Relaxed structures: MoAl5

In MoAl5, every Mo atom was replaced by Ta or W. Each began in the structure of MoAl5, and the atoms and the lattice relaxed within its symmetry.

MoAl5 (P6322), relaxed in WC (SIESTA):
{"group": "P6_322", "cell": {"a": 4.887, "c": 8.852}, "sites": [["Al", "2b", 0, 0, 0.25], ["Al", "2d", "1/3", "2/3", 0.75], ["Al", "6g", 0, 0.3375, 0.5], ["Mo", "2c", "1/3", "2/3", 0.25]]}

TaAl5 (P6322), relaxed in PBEsol (VASP):
{"group": "P6_322", "cell": {"a": 4.981, "c": 8.93}, "sites": [["Al", "2b", 0, 0, 0.25], ["Al", "2d", "1/3", "2/3", 0.75], ["Al", "6g", 0, 0.3396, 0.5], ["Ta", "2c", "1/3", "2/3", 0.25]]}

TaAl5 (P6322), relaxed in LDA (GPAW):
{"group": "P6_322", "cell": {"a": 4.942, "c": 8.871}, "sites": [["Al", "2b", 0, 0, 0.25], ["Al", "2d", "1/3", "2/3", 0.75], ["Al", "6g", 0, 0.3395, 0.5], ["Ta", "2c", "1/3", "2/3", 0.25]]}

WAl5 (P6322), relaxed in PBEsol (VASP):
{"group": "P6_322", "cell": {"a": 4.876, "c": 8.834}, "sites": [["Al", "2b", 0, 0, 0.25], ["Al", "2d", "1/3", "2/3", 0.75], ["Al", "6g", 0, 0.338, 0.5], ["W", "2c", "1/3", "2/3", 0.25]]}
